Crystal record: ScSeF (Pmmn)

ScSeF was modelled from ScOCl (Pmmn) by replacing Cl by F, then replacing O by Se.

Structure relaxed by HSE06+D3 in the program VASP. Also run on that structure: G0W0@HSE06 (VASP). Relaxed separately: r2SCAN+D3(BJ) (VASP).

Computing times, on virtual CPUs of a shared Intel Xeon server
Method | k-points | One run
HSE06+D3 (VASP) | 5×5×3 | 6.9 min on 16 CPUs
r2SCAN+D3(BJ) (VASP) | 6×6×4 | 5.7 min on 1 CPU
TASK (VASP) | 6×6×4 | 7.4 min on 1 CPU
DSH (VASP) | 4×3×2 | 9.1 min on 2 CPUs
G0W0@HSE06 (VASP) | 4×3×2 | 29 min on 16 CPUs
evGW@r2SCAN (VASP) | 4×3×2 | 21 min on 16 CPUs
G0W0+BSE (VASP) | 7×6×4 | 12 min on 16 CPUs
One run is the wall time to compute the 6-atom cell from scratch, at fixed geometry with those k-points, plus any analysis of its bands, orbitals and charges, which differs between methods. One run of DSH (VASP) leaves out the run for its permittivity. Semilocal runs correct the energies, forces and stresses of HSE06+D3 (VASP) for a coarse k-mesh, and a single run's time leaves them out. The time of a method with +BSE in its name includes its semilocal bands and screening, but not the run whose gap it borrows.

The cell's proportions changed by 29% as it relaxed. A machine-learned potential finds that this structure, once disturbed, distorts and gains at least 62 meV per atom. The G0W0@HSE06 gap is rough, as its basis and k-mesh aren't fully converged. HSE06+D3 (VASP): In tests on layered crystals, this functional mostly had a layer's own lattice within 1%, but put the layers 2 to 3% too far apart. The HSE06+D3 k-mesh is coarse, which can put its gap about 0.05 eV off.

The crystal is orthorhombic (Pmmn). Its primitive cell in JSON:
{"lattice_angstrom": [[3.5365, 0.0, 0.0], [0.0, 5.3281, 0.0], [0.0, 0.0, 6.6078]], "species": ["Se", "Se", "F", "F", "Sc", "Sc"], "fractional": [[0.0, 0.5, 0.1477], [0.5, 0.0, 0.8523], [0.0, 0.5, 0.6766], [0.5, 0.0, 0.3234], [0.0, 0.0, 0.1651], [0.5, 0.5, 0.8349]]}

Sc has 2 F at 2.05 and 4 Se at 2.67 to 2.72 Å.

Property | HSE06+D3 | G0W0@HSE06 | r2SCAN+D3(BJ)
Band gap (eV) | 1.88 | 2.92 | 1.23
Formation energy (eV/atom) | n/a | n/a | −2.874
Volume per atom (Å³) | 20.75 | n/a | 20.34
Harmonic-mean electron mass (m_e) | n/a | n/a | 3.363

In HSE06+D3 the gap is indirect. evGW@r2SCAN tends to overestimate gaps. The self-consistent evGW@r2SCAN in the program VASP gives a band gap of 3.48 eV. Excitons were added by the Bethe-Salpeter equation (G0W0+BSE, in VASP), on r2SCAN bands moved rigidly to the gap of G0W0@HSE06. In tests, such excitons' binding energies lay 10 to 90% above those of published calculations. The ions are held still. In a polar crystal their screening weakens the real binding, at times severalfold if it is well under 1 eV. The equation's k-mesh and limited bands can put its refractive index 5% off, or 10% near the absorption edge. Too narrow a borrowed gap puts the excitons too low by as much, and an index too high. In G0W0+BSE, the lowest direct exciton's binding energy is 0.60 eV, the lowest bright exciton's energy is 2.98 eV and the mean refractive index at 589 nm is 2.43. The binding energy counts from the smallest direct gap, and that exciton is dark or weak.

At 0 K, the machine-learned potential SevenNet-l3i5+D3(BJ) finds it unstable against strain.